TiVW2 (P2/m)

This crystal was derived from NbVW2 (P2/m; itself made from VW by substitution) by rearranging the V and Nb atoms into a pattern of space group P2/m, then replacing Nb by Ti.

Method
The DFT code relaxed the cell in PBE, with the DFT code's soft PAW datasets, plane waves to 420 eV, Gaussian smearing of 0.1 eV. A copy was also relaxed with the machine-learned potential PET-OMat-S.

Computing times, on virtual CPUs of a shared Intel Xeon (Granite Rapids) server
Method | k-points | One run
PBE | 7×8×6 | 1.8 min on 1 CPU
PET-OMat-S | n/a | under 1 s on 1 CPU
One run is the wall time to compute the 8-atom cell from scratch, at fixed geometry with those k-points, plus any analysis of its bands, orbitals and charges, which differs between methods.

The density of states is a broadened average over interpolated bands, and can be 20% or more from the value at the Fermi level itself.

Structure
The crystal is monoclinic, P2/m (No. 10), with a = 5.192 Å, b = 4.403 Å, c = 5.504 Å, β = 99.8°. Its sites are V 2m (0.236, 0, 0.121); Ti 2m (0.258, 0, 0.630); W 2n (0.006, 1/2, 0.250), 1e (1/2, 1/2, 0), 1h (1/2, 1/2, 1/2).

Stability
At 0 K, PBE finds no imaginary vibration at the zone centre.

Properties
Property | PBE | PET-OMat-S
Formation energy (eV/atom) | −0.032 | −0.034
Volume per atom (Å³) | 15.50 | 15.51
Bulk modulus (GPa) | 216 | 207
Density of states at E_F (states/eV per atom) | 1.24 | n/a
Shear modulus (GPa) | 63 | 52
Debye temperature from elasticity (K) | 302 | 276
Highest phonon at Γ (cm⁻¹) | 276 | 264

It has no band gap in PBE, and the states at the Fermi level are mainly V d, Ti d and W d.